Relaxed structures: Al2Se3

Sheets with different numbers of (0001) layers were taken from layered Al2Se3, stacked as in the bulk. Each sheet stands free in vacuum, and its atoms and in-plane lattice relaxed.

Al2Se3 (P3m1), relaxed in LDA (GPAW):
{"group": "P3m1", "cell": {"a": 3.715, "c": 9.207}, "sites": [["Al", "1a", 0, 0, 0.4013], ["Al", "1b", "1/3", "2/3", 0.985], ["Se", "1a", 0, 0, 0.8653], ["Se", "1b", "1/3", "2/3", 0.2377], ["Se", "1c", "2/3", "1/3", 0.5364]]}

Al2Se3 (P3m1), relaxed in r2SCAN+rVV10 (VASP):
{"group": "P3m1", "cell": {"a": 3.751, "c": 9.413}, "sites": [["Al", "1a", 0, 0, 0.399], ["Al", "1b", "1/3", "2/3", 0.9881], ["Se", "1a", 0, 0, 0.8731], ["Se", "1b", "1/3", "2/3", 0.2354], ["Se", "1c", "2/3", "1/3", 0.53]]}

A sheet of Al2Se3 (P3m1), 1 layer, relaxed in r2SCAN+D3(BJ) (our DFT code):
5
Lattice="3.7476 0 0 -1.8738 3.2455 0 0 0 19.2789" pbc="T T F"
Se 1.837 1.103 6.532
Al 3.711 0.021 7.643
Se 3.711 0.021 9.941
Al 1.837 1.103 11.53
Se -0.036 2.185 12.731

A sheet of Al2Se3 (P3m1), 1 layer, relaxed in rVV10 (our DFT code):
5
Lattice="3.811 0 0 -1.9055 3.3004 0 0 0 19.2789" pbc="T T F"
Se 1.868 1.121 6.48
Al 3.774 0.021 7.61
Se 3.774 0.021 9.946
Al 1.868 1.121 11.559
Se -0.037 2.222 12.781

A sheet of Al2Se3 (P3m1), 1 layer, relaxed in LDA (GPAW):
5
Lattice="3.7087 0 0 -1.8543 3.2118 0 0 0 19.2789" pbc="T T F"
Se 1.818 1.091 6.527
Al 3.673 0.021 7.656
Se 3.673 0.021 9.955
Al 1.818 1.091 11.513
Se -0.036 2.162 12.725

A sheet of Al2Se3 (P3m1), 1 layer, relaxed in r2SCAN+rVV10 (VASP):
5
Lattice="3.7492 0 0 -1.8746 3.2469 0 0 0 19.2789" pbc="T T F"
Se 1.838 1.103 6.528
Al 3.713 0.021 7.64
Se 3.713 0.021 9.941
Al 1.838 1.103 11.532
Se -0.036 2.186 12.734

A sheet of Al2Se3 (P3m1), 2 layers, relaxed in r2SCAN+D3(BJ) (our DFT code):
10
Lattice="3.7465 0 0 -1.8732 3.2446 0 0 0 28.7292" pbc="T T F"
Se 1.837 1.103 6.487
Al 3.71 0.021 7.597
Se 3.71 0.021 9.896
Al 1.837 1.103 11.48
Se -0.036 2.184 12.681
Se 1.837 1.103 16.032
Al 3.71 0.021 17.139
Se 3.71 0.021 19.438
Al 1.837 1.103 21.024
Se -0.036 2.184 22.228

A sheet of Al2Se3 (P3m1), 2 layers, relaxed in rVV10 (our DFT code):
10
Lattice="3.8135 0 0 -1.9067 3.3026 0 0 0 28.7292" pbc="T T F"
Se 1.87 1.122 6.428
Al 3.776 0.021 7.557
Se 3.776 0.021 9.894
Al 1.87 1.122 11.502
Se -0.037 2.223 12.725
Se 1.87 1.122 15.986
Al 3.776 0.021 17.114
Se 3.776 0.021 19.451
Al 1.87 1.122 21.062
Se -0.037 2.223 22.284

A sheet of Al2Se3 (P3m1), 2 layers, relaxed in LDA (GPAW):
10
Lattice="3.7087 0 0 -1.8543 3.2118 0 0 0 28.7292" pbc="T T F"
Se 1.818 1.091 6.571
Al 3.673 0.021 7.695
Se 3.673 0.021 9.997
Al 1.818 1.091 11.542
Se -0.036 2.162 12.765
Se 1.818 1.091 15.939
Al 3.673 0.021 17.063
Se 3.673 0.021 19.37
Al 1.818 1.091 20.92
Se -0.036 2.162 22.142

A sheet of Al2Se3 (P3m1), 2 layers, relaxed in r2SCAN+rVV10 (VASP):
10
Lattice="3.7497 0 0 -1.8748 3.2473 0 0 0 28.7292" pbc="T T F"
Se 1.838 1.103 6.469
Al 3.713 0.021 7.579
Se 3.713 0.021 9.882
Al 1.838 1.103 11.469
Se -0.036 2.186 12.674
Se 1.838 1.103 16.04
Al 3.713 0.021 17.149
Se 3.713 0.021 19.453
Al 1.838 1.103 21.041
Se -0.036 2.186 22.247

A sheet of Al2Se3 (P3m1), 3 layers, relaxed in r2SCAN+D3(BJ) (our DFT code):
15
Lattice="3.7436 0 0 -1.8718 3.242 0 0 0 38.1795" pbc="T T F"
Se 1.835 1.102 6.472
Al 3.707 0.021 7.577
Se 3.707 0.021 9.88
Al 1.835 1.102 11.447
Se -0.036 2.182 12.661
Se 1.835 1.102 15.991
Al 3.707 0.021 17.088
Se 3.707 0.021 19.398
Al 1.835 1.102 20.961
Se -0.036 2.182 22.177
Se 1.835 1.102 25.508
Al 3.707 0.021 26.605
Se 3.707 0.021 28.916
Al 1.835 1.102 30.492
Se -0.036 2.182 31.71

A sheet of Al2Se3 (P3m1), 3 layers, relaxed in rVV10 (our DFT code):
15
Lattice="3.8116 0 0 -1.9058 3.301 0 0 0 38.1795" pbc="T T F"
Se 1.869 1.122 6.409
Al 3.775 0.021 7.532
Se 3.775 0.021 9.873
Al 1.869 1.122 11.465
Se -0.037 2.222 12.699
Se 1.869 1.122 15.937
Al 3.775 0.021 17.054
Se 3.775 0.021 19.404
Al 1.869 1.122 20.989
Se -0.037 2.222 22.226
Se 1.869 1.122 25.467
Al 3.775 0.021 26.584
Se 3.775 0.021 28.934
Al 1.869 1.122 30.537
Se -0.037 2.222 31.772

A sheet of Al2Se3 (P3m1), 3 layers, relaxed in LDA (GPAW):
15
Lattice="3.7084 0 0 -1.8542 3.2115 0 0 0 38.1795" pbc="T T F"
Se 1.818 1.091 6.667
Al 3.672 0.021 7.786
Se 3.672 0.021 10.091
Al 1.818 1.091 11.624
Se -0.036 2.162 12.855
Se 1.818 1.091 15.982
Al 3.672 0.021 17.098
Se 3.672 0.021 19.413
Al 1.818 1.091 20.941
Se -0.036 2.162 22.174
Se 1.818 1.091 25.304
Al 3.672 0.021 26.42
Se 3.672 0.021 28.736
Al 1.818 1.091 30.279
Se -0.036 2.162 31.513

A sheet of Al2Se3 (P3m1), 3 layers, relaxed in r2SCAN+rVV10 (VASP):
15
Lattice="3.7476 0 0 -1.8738 3.2455 0 0 0 38.1795" pbc="T T F"
Se 1.837 1.103 6.441
Al 3.711 0.021 7.545
Se 3.711 0.021 9.852
Al 1.837 1.103 11.423
Se -0.036 2.185 12.641
Se 1.837 1.103 15.988
Al 3.711 0.021 17.087
Se 3.711 0.021 19.401
Al 1.837 1.103 20.967
Se -0.036 2.185 22.186
Se 1.837 1.103 25.527
Al 3.711 0.021 26.625
Se 3.711 0.021 28.94
Al 1.837 1.103 30.519
Se -0.036 2.185 31.739
